Relaxed structures: Ba4HfO6

In Ba4HfO6, one Hf atom in 4 was replaced by Sb or Ta. All runs used one cell of 44 atoms, in which the atoms and the lattice relaxed.

Ba4HfO6 (R-3c), relaxed in r2SCAN+rVV10:
{"group": "R-3c", "cell": {"a": 10.329, "c": 12.868}, "sites": [["Ba", "6a", 0, 0, 0.25], ["Ba", "18e", 0, 0.3609, 0.25], ["Hf", "6b", 0, 0, 0], ["O", "36f", 0.0227, 0.1768, 0.4042]]}

Ba4HfO6 (R-3c), relaxed in revPBE0:
{"group": "R-3c", "cell": {"a": 10.465, "c": 12.935}, "sites": [["Ba", "6a", 0, 0, 0.25], ["Ba", "18e", 0, 0.3623, 0.25], ["Hf", "6b", 0, 0, 0], ["O", "36f", 0.0241, 0.1759, 0.4042]]}

Ba4HfO6 (R-3c), relaxed in HSE06:
{"group": "R-3c", "cell": {"a": 10.392, "c": 12.869}, "sites": [["Ba", "6a", 0, 0, 0.25], ["Ba", "18e", 0, 0.3618, 0.25], ["Hf", "6b", 0, 0, 0], ["O", "36f", 0.0237, 0.1763, 0.4041]]}

Sb substituting for Hf in Ba4HfO6 (R-3c), 1 in 4, spin-polarized, relaxed in r2SCAN:
{"group": "R-3", "cell": {"a": 10.411, "c": 25.832}, "sites": [["Ba", "6c", 0, 0, 0.1249], ["Ba", "6c", 0, 0, 0.3751], ["Ba", "18f", 0.0003, 0.6377, 0.8745], ["Ba", "18f", 0.0015, 0.6395, 0.375], ["Hf", "3b", 0, 0, 0.5], ["Hf", "6c", 0, 0, 0.25], ["O", "18f", 0.0211, 0.1751, 0.5478], ["O", "18f", 0.0233, 0.8475, 0.7979], ["O", "18f", 0.0241, 0.8478, 0.2978], ["O", "18f", 0.0247, 0.1824, 0.0491], ["Sb", "3a", 0, 0, 0]]}

Sb substituting for Hf in Ba4HfO6 (R-3c), 1 in 4, spin-polarized, relaxed in PBEsol:
{"group": "R-3", "cell": {"a": 10.312, "c": 25.584}, "sites": [["Ba", "6c", 0, 0, 0.1248], ["Ba", "6c", 0, 0, 0.3751], ["Ba", "18f", 0.0003, 0.638, 0.8744], ["Ba", "18f", 0.0017, 0.6399, 0.375], ["Hf", "3b", 0, 0, 0.5], ["Hf", "6c", 0, 0, 0.25], ["O", "18f", 0.0208, 0.1761, 0.5482], ["O", "18f", 0.0234, 0.8464, 0.7983], ["O", "18f", 0.0243, 0.8468, 0.2981], ["O", "18f", 0.0247, 0.1842, 0.0495], ["Sb", "3a", 0, 0, 0]]}

Sb substituting for Hf in Ba4HfO6 (R-3c), 1 in 4, spin-polarized, relaxed in r2SCAN+rVV10:
{"group": "R-3", "cell": {"a": 10.35, "c": 25.748}, "sites": [["Ba", "6c", 0, 0, 0.1249], ["Ba", "6c", 0, 0, 0.3751], ["Ba", "18f", 0.0003, 0.3622, 0.8744], ["Ba", "18f", 0.0014, 0.3615, 0.375], ["Hf", "3b", 0, 0, 0.5], ["Hf", "6c", 0, 0, 0.25], ["O", "18f", 0.0212, 0.8453, 0.5479], ["O", "18f", 0.023, 0.1764, 0.798], ["O", "18f", 0.0237, 0.1768, 0.2978], ["O", "18f", 0.0243, 0.8414, 0.0491], ["Sb", "3a", 0, 0, 0]]}

Sb substituting for Hf in Ba4HfO6 (R-3c), 1 in 4, spin-polarized, relaxed in revPBE0:
{"group": "R-3", "cell": {"a": 10.484, "c": 25.875}, "sites": [["Ba", "6c", 0, 0, 0.1247], ["Ba", "6c", 0, 0, 0.375], ["Ba", "18f", 0.0003, 0.3636, 0.8745], ["Ba", "18f", 0.0014, 0.363, 0.375], ["Hf", "3b", 0, 0, 0.5], ["Hf", "6c", 0, 0, 0.2499], ["O", "18f", 0.022, 0.8472, 0.5479], ["O", "18f", 0.0246, 0.1757, 0.7981], ["O", "18f", 0.0254, 0.1761, 0.2978], ["O", "18f", 0.0259, 0.8442, 0.049], ["Sb", "3a", 0, 0, 0]]}

Sb substituting for Hf in Ba4HfO6 (R-3c), 1 in 4, spin-polarized, relaxed in HSE06:
{"group": "R-3", "cell": {"a": 10.411, "c": 25.743}, "sites": [["Ba", "6c", 0, 0, 0.1247], ["Ba", "6c", 0, 0, 0.3751], ["Ba", "18f", 0.0003, 0.6372, 0.8744], ["Ba", "18f", 0.0013, 0.6389, 0.3749], ["Hf", "3b", 0, 0, 0.5], ["Hf", "6c", 0, 0, 0.2499], ["O", "18f", 0.0218, 0.1752, 0.5479], ["O", "18f", 0.0241, 0.8481, 0.7981], ["O", "18f", 0.0249, 0.8485, 0.2979], ["O", "18f", 0.0254, 0.1818, 0.049], ["Sb", "3a", 0, 0, 0]]}

Ta substituting for Hf in Ba4HfO6 (R-3c), 1 in 4, spin-polarized, relaxed in r2SCAN (doubtful):
{"group": "R-3", "cell": {"a": 10.39, "c": 25.817}, "sites": [["Ba", "6c", 0, 0, 0.1249], ["Ba", "6c", 0, 0, 0.3749], ["Ba", "18f", 0.0008, 0.3621, 0.8742], ["Ba", "18f", 0.0016, 0.3612, 0.3753], ["Hf", "3b", 0, 0, 0.5], ["Hf", "6c", 0, 0, 0.2498], ["O", "18f", 0.021, 0.1753, 0.7976], ["O", "18f", 0.021, 0.1759, 0.2977], ["O", "18f", 0.0215, 0.8519, 0.0451], ["O", "18f", 0.0252, 0.848, 0.5477], ["Ta", "3a", 0, 0, 0]]}

Ta substituting for Hf in Ba4HfO6 (R-3c), 1 in 4, spin-polarized, relaxed in PBEsol:
{"group": "R-3", "cell": {"a": 10.288, "c": 25.557}, "sites": [["Ba", "6c", 0, 0, 0.1247], ["Ba", "6c", 0, 0, 0.3749], ["Ba", "18f", 0.0008, 0.3613, 0.8741], ["Ba", "18f", 0.0017, 0.3609, 0.3754], ["Hf", "3b", 0, 0, 0.5], ["Hf", "6c", 0, 0, 0.2497], ["O", "18f", 0.0212, 0.1767, 0.798], ["O", "18f", 0.0212, 0.1772, 0.2981], ["O", "18f", 0.0219, 0.8506, 0.0455], ["O", "18f", 0.0253, 0.8469, 0.5481], ["Ta", "3a", 0, 0, 0]]}

Ta substituting for Hf in Ba4HfO6 (R-3c), 1 in 4, spin-polarized, relaxed in r2SCAN+rVV10:
{"group": "R-3", "cell": {"a": 10.33, "c": 25.723}, "sites": [["Ba", "6c", 0, 0, 0.1248], ["Ba", "6c", 0, 0, 0.3749], ["Ba", "18f", 0.0007, 0.3612, 0.8743], ["Ba", "18f", 0.0016, 0.3606, 0.3753], ["Hf", "3b", 0, 0, 0.5], ["Hf", "6c", 0, 0, 0.2498], ["O", "18f", 0.0209, 0.1766, 0.2978], ["O", "18f", 0.0209, 0.176, 0.7977], ["O", "18f", 0.0211, 0.8508, 0.0452], ["O", "18f", 0.0246, 0.847, 0.5478], ["Ta", "3a", 0, 0, 0]]}

Ta substituting for Hf in Ba4HfO6 (R-3c), 1 in 4, spin-polarized, relaxed in HSE06:
{"group": "R-3", "cell": {"a": 10.401, "c": 25.608}, "sites": [["Ba", "6c", 0, 0, 0.1224], ["Ba", "6c", 0, 0, 0.3745], ["Ba", "18f", 0.0007, 0.3609, 0.8741], ["Ba", "18f", 0.0017, 0.3613, 0.3749], ["Hf", "3b", 0, 0, 0.5], ["Hf", "6c", 0, 0, 0.2486], ["O", "18f", 0.0227, 0.1761, 0.2975], ["O", "18f", 0.0228, 0.1762, 0.7986], ["O", "18f", 0.0254, 0.8506, 0.0451], ["O", "18f", 0.0261, 0.8488, 0.5481], ["Ta", "3a", 0, 0, 0]]}
